Crystal record: Hg3SnSe2Br6 (C2/m)

Hg3SnSe2Br6 was derived from Hg3ZrSe2Br6 (P21/c) by replacing Zr by Sn.

The geometry is from HSE06 (VASP, 450 eV cutoff) under symmetry constraints. Values from r2SCAN (VASP) and the machine-learned potential PET-MAD-S 1.6 follow a separate relaxation.

Computing times, on virtual CPUs of a shared Intel Xeon server
Method | k-points | One run
HSE06 (VASP) | 2×2×1 | not given
r2SCAN (VASP) | 3×3×2 | not given
MS1 (VASP) | 3×3×2 | not given
GLLB-SC (GPAW) | 3×3×2 | 5.5 min on 4 CPUs
TPSS (VASP) | 3×3×2 | not given
CAM-B3LYP (VASP) | 2×2×1 | not given
PET-MAD-S 1.6 | n/a | under 1 s on 1 CPU
One run is the wall time to compute the 24-atom cell from scratch, at fixed geometry with those k-points, plus any analysis of its bands, orbitals and charges, which differs between methods. Semilocal runs correct the energies, forces and stresses of HSE06 (VASP) for a coarse k-mesh, and a single run's time leaves them out.

An atom moved by 1.1 Å as the cell relaxed, so its bonds may not be those that it was built with. To within 0.02 Å, the relaxed crystal has the higher symmetry P-3m1. In a test of crystals so near a higher symmetry, about one in twenty had stopped over 1 meV per atom short of its minimum. Spin-orbit coupling is left out of the properties listed below, though the crystal holds Hg. The formation energy's elemental references include the Br2 molecule. The HSE06 k-mesh is coarse, which can put its gap about 0.1 eV off.

data_Hg3SnSe2Br6
_symmetry_space_group_name_H-M 'C2/m'
_symmetry_Int_Tables_number 12
_cell_length_a 13.698
_cell_length_b 7.913
_cell_length_c 7.38
_cell_angle_alpha 90
_cell_angle_beta 90.01
_cell_angle_gamma 90
loop_
_atom_site_label
_atom_site_fract_x
_atom_site_fract_y
_atom_site_fract_z
Se1 0.8333 0 0.1503
Br1 0.0787 0.2636 0.2988
Br2 0.3422 0 0.2991
Sn1 0 0.5 0.5
Hg1 0 0 0
Hg2 0.25 0.25 0

At 0 K, PET-MAD-S 1.6 finds no imaginary vibration at the zone centre.

Property | HSE06 | r2SCAN | PET-MAD-S 1.6
Band gap (eV) | 2.28 | 1.51 | n/a
Formation energy (eV/atom) | −0.607 | −0.663 | −0.662
Volume per atom (Å³) | 33.33 | 32.79 | 32.66
Bulk modulus (GPa) | n/a | n/a | 22

In HSE06 the valence edge is mainly Br p; the conduction edge is mainly Sn s and Br p. CAM-B3LYP typically makes a semiconductor's gap 2.5 eV too wide. The hybrid CAM-B3LYP in the program VASP disagrees on the band gap, giving 4.89 eV.